FeCo2Pd (C2/m)

FeCo2Pd was derived from FeCo2Ni (C2/m; itself made from Co by substitution) by replacing Ni by Pd.

How was it computed?
We optimised the atoms and lattice with plane-wave PBEsol in VASP, keeping the symmetry.

Computing times, on virtual CPUs of a shared AMD EPYC server
Method | k-points | One run
PBEsol (VASP) | 9×9×16 | 2.6 min on 4 CPUs
One run is the wall time to compute the 4-atom cell from scratch, at fixed geometry with those k-points, plus any analysis of its bands, orbitals and charges, which differs between methods.

A machine-learned potential finds that this structure, once disturbed, distorts and gains at least 75 meV per atom. The Fermi velocity is from interpolated bands, which at times puts it 10 to 20% too low. The density of states is a broadened average over interpolated bands, and can be 20% or more from the value at the Fermi level itself. The spins were started parallel, and another order may lie lower.

Where are the atoms?
data_FeCo2Pd
_symmetry_space_group_name_H-M 'C2/m'
_symmetry_Int_Tables_number 12
_cell_length_a 4.989
_cell_length_b 8.413
_cell_length_c 2.512
_cell_angle_alpha 90
_cell_angle_beta 114.28
_cell_angle_gamma 90
loop_
_atom_site_label
_atom_site_fract_x
_atom_site_fract_y
_atom_site_fract_z
Fe1 0 0 0
Co1 0.25 0.25 0.5
Pd1 0 0.5 0

What does the calculation predict?
Property | PBEsol
Formation energy (eV/atom) | 0.162
Spin moment per atom (μB) | 1.64
Volume per atom (Å³) | 12.02
Density of states at E_F (states/eV per atom) | 1.09
Mean Fermi velocity (10⁵ m/s) | 2.7

It has no band gap in PBEsol, and the states at the Fermi level are mainly Co d. The machine-learned potential MACE-MPA-0 has no result, as it relaxes the crystal to another structure.

What is known of its stability?
In PBEsol it is unstable against its elements.